Relaxed structures: ScZnGaO4

One point defect at a time was put into ScZnGaO4: O vacancy (next to 3 Sc and 1 Zn); O vacancy (next to 1 Ga and 3 Sc); Ga vacancy. The perfect cell has 28 atoms. Its lattice was held, and the atoms relaxed.

A neutral O vacancy (next to 3 Sc and 1 Zn) in ScZnGaO4 (R3m), 28-atom cell, relaxed in LDA (VASP):
{"group": "R3m", "cell": {"a": 6.483, "c": 25.258}, "sites": [["Ga", "3a", 0, 0, 0.7118], ["Ga", "9b", 0.1672, 0.3344, 0.0468], ["O", "3a", 0, 0, 0.3912], ["O", "3a", 0, 0, 0.6357], ["O", "3a", 0, 0, 0.791], ["O", "9b", 0.0001, 0.5, 0.2022], ["O", "9b", 0.0013, 0.5007, 0.3834], ["O", "9b", 0.0132, 0.5066, 0.7933], ["O", "9b", 0.1703, 0.3406, 0.9704], ["Sc", "3a", 0, 0, 0.4936], ["Sc", "9b", 0.0099, 0.505, 0.4957], ["Zn", "3a", 0, 0, 0.2619], ["Zn", "9b", 0.1682, 0.3364, 0.6122]]}

A neutral O vacancy (next to 1 Ga and 3 Sc) in ScZnGaO4 (R3m), 28-atom cell, relaxed in LDA (VASP):
{"group": "R3m", "cell": {"a": 6.483, "c": 25.258}, "sites": [["Ga", "3a", 0, 0, 0.2442], ["Ga", "9b", 0.0006, 0.5003, 0.2146], ["O", "3a", 0, 0, 0.0991], ["O", "3a", 0, 0, 0.7046], ["O", "3a", 0, 0, 0.8781], ["O", "9b", 0.0039, 0.502, 0.1363], ["O", "9b", 0.0177, 0.5088, 0.8783], ["O", "9b", 0.1672, 0.3345, 0.6246], ["O", "9b", 0.1803, 0.3606, 0.0324], ["Sc", "3a", 0, 0, 0.0086], ["Sc", "9b", 0.1724, 0.3448, 0.3312], ["Zn", "3a", 0, 0, 0.7831], ["Zn", "9b", 0.1673, 0.3345, 0.1132]]}

A neutral Ga vacancy in ScZnGaO4 (R3m), 28-atom cell, spin-polarized, relaxed in LDA (VASP):
{"group": "R3m", "cell": {"a": 6.483, "c": 25.258}, "sites": [["Ga", "9b", 0.1671, 0.3342, 0.55], ["O", "3a", 0, 0, 0.1046], ["O", "3a", 0, 0, 0.2954], ["O", "3a", 0, 0, 0.7019], ["O", "3a", 0, 0, 0.8784], ["O", "9b", 0.1698, 0.3396, 0.6265], ["O", "9b", 0.1711, 0.3422, 0.4671], ["O", "9b", 0.1715, 0.343, 0.2048], ["O", "9b", 0.1752, 0.3504, 0.0399], ["Sc", "3a", 0, 0, 0.0126], ["Sc", "9b", 0.0031, 0.5016, 0.9965], ["Zn", "3a", 0, 0, 0.7772], ["Zn", "9b", 0.1667, 0.3334, 0.1205]]}
